Relaxed structures: NbTiO4

In NbTiO4, every O atom was replaced by S or Se. Each began in the structure of NbTiO4, and the atoms and the lattice relaxed within its symmetry.

NbTiSe4 (Pmn21), relaxed in PBEsol (VASP) (doubtful: the cells may differ in a second way, such as a distortion that only some of them made, so their differences needn't come from the stated change):
{"group": "Pmn2_1", "cell": {"a": 3.439, "b": 12.948, "c": 5.656}, "sites": [["Nb", "2a", 0, 0.8722, 0.0032], ["Se", "2a", 0, 0.0472, 0.7837], ["Se", "2a", 0, 0.2026, 0.2197], ["Se", "2a", 0, 0.5499, 0.768], ["Se", "2a", 0, 0.6997, 0.229], ["Ti", "2a", 0, 0.3783, 0.9964]]}
